Computed properties of Sn2ZnBi2 (I4/mmm)

Sn2ZnBi2 was derived from Sn2HgBi2 (I4/mmm) by replacing Hg by Zn.

Method
Structure relaxed by r2SCAN in our DFT code. Relaxed separately: PBEsol (our DFT code) and the machine-learned potential PET-OMat-S.

Computing times, on virtual CPUs of a shared AMD EPYC server
Method | k-points | One run
r2SCAN (our DFT code) | 8×8×8 | 40 s on 1 CPU
r2SCAN (GPAW) | 8×8×8 | not given
PBEsol (our DFT code) | 8×8×8 | 30 s on 1 CPU
r2SCAN+SOC (our DFT code) | 8×8×8 | 50 s on 2 CPUs
HSE06 (our DFT code) | 7×7×7 | 42 s on 6 CPUs
PET-OMat-S | n/a | under 1 s on 1 CPU
One run is the wall time to compute the 5-atom cell from scratch, at fixed geometry with those k-points, plus any analysis of its bands, orbitals and charges, which differs between methods.

The cell's proportions changed by 45% as it relaxed. A machine-learned potential finds that this structure, once disturbed, distorts and gains at least 107 meV per atom. The density of states is a broadened average over interpolated bands, and can be 20% or more from the value at the Fermi level itself.

Structure
The crystal is tetragonal, I4/mmm (No. 139), with a = 4.094 Å, c = 17.444 Å. Its sites are Sn 4d (0, 1/2, 1/4); Zn 2a (0, 0, 0); Bi 4e (0, 0, 0.4110).

Properties
Property | r2SCAN | PBEsol | PET-OMat-S
Formation energy (eV/atom) | 0.345 | 0.233 | 0.242
Volume per atom (Å³) | 29.24 | 28.37 | 29.91
Density of states at E_F (states/eV per atom) | 0.50 | 0.50 | n/a
Highest phonon at Γ (cm⁻¹) | n/a | 184 | 168

It has no band gap in r2SCAN, and the states at the Fermi level are mainly Bi p and Sn p. It has none in HSE06 either. SOGGA11 in the program VASP has no result, as its relaxation didn't settle in 14 steps.

Stability
At 0 K, PBEsol finds it unstable, with imaginary vibration at the zone centre (down to 68i cm⁻¹). In r2SCAN it is unstable against its elements.